Trigonal Sr2Zn3 from first principles

The starting structure is a calculated one from the Alexandria database (agm003193838).

How was it computed?
We optimised the atoms and lattice with plane-wave r2SCAN in our DFT code, keeping the symmetry. For comparison we relaxed it with PBEsol (our DFT code).

Computing times, on virtual CPUs of a shared AMD EPYC server
Method | k-points | One run
r2SCAN (our DFT code) | 10×10×4 | 40 s on 1 CPU
PBEsol (our DFT code) | 10×10×4 | 21 s on 1 CPU
rSCAN (GPAW) | 10×10×4 | not given
mTASK (VASP) | 10×10×4 | not given
HSE06 (our DFT code) | 8×8×3 | 44 s on 2 CPUs
HSEsol+SOC (our DFT code) | 8×8×3 | 1.7 min on 8 CPUs
One run is the wall time to compute the 5-atom cell from scratch, at fixed geometry with those k-points, plus any analysis of its bands, orbitals and charges, which differs between methods.

The plasma energy is the unscreened one, from the bands' slopes on the Fermi surface, which was sampled on a fine grid of its own, and not on the k-mesh. It is not the plasmon's energy, which is shifted by transitions between bands. Among metals that have been measured, Drude fits to optical data mostly come within 10% of such values for simple and noble metals. They are up to about 40% lower for transition metals and their compounds, and lower still for strongly correlated ones. The mean over directions is a root mean square, and can be far from the value in any one direction: here the values in the basal plane and along c differ by a factor of up to 1.6. The resistivity is only the part that phonons cause in a perfect, ordered crystal, by the Boltzmann equation with harmonic phonons and no thermal expansion. In tests, half of 74 compounds measured 1.1 to 2 times r2SCAN's value, or 1.2 to 2.1 times PBEsol's, in part from their defects. A quarter measured more, carbides often several times as much, and a few about a third less than was computed. The mean over directions is the inverse of the mean conductivity, and is near a polycrystal's value.

Where are the atoms?
data_Sr2Zn3
_symmetry_space_group_name_H-M 'P-3m1'
_symmetry_Int_Tables_number 164
_cell_length_a 4.333
_cell_length_b 4.333
_cell_length_c 9.14
_cell_angle_alpha 90
_cell_angle_beta 90
_cell_angle_gamma 120
loop_
_atom_site_label
_atom_site_fract_x
_atom_site_fract_y
_atom_site_fract_z
Zn1 0 0 0
Zn2 0.6667 0.3333 0.0584
Sr1 0.3333 0.6667 0.2964

What does the calculation predict?
Formation energy (eV/atom): r2SCAN gives −0.199, PBEsol gives −0.162
Volume per atom (Å³): r2SCAN gives 29.73, PBEsol gives 28.66
Resistivity from phonons at 300 K (mean over directions), in μΩ cm: r2SCAN gives 23.9, PBEsol gives 28.1
Drude plasma energy (mean over directions), in eV: r2SCAN gives 4.71, PBEsol gives 4.45

It has no band gap in r2SCAN, and the states at the Fermi level are mainly Sr d and Zn p. It has none in HSE06 or HSEsol+SOC either.

What is known of its stability?
At 0 K, r2SCAN finds no imaginary vibration in a supercell of 160 atoms.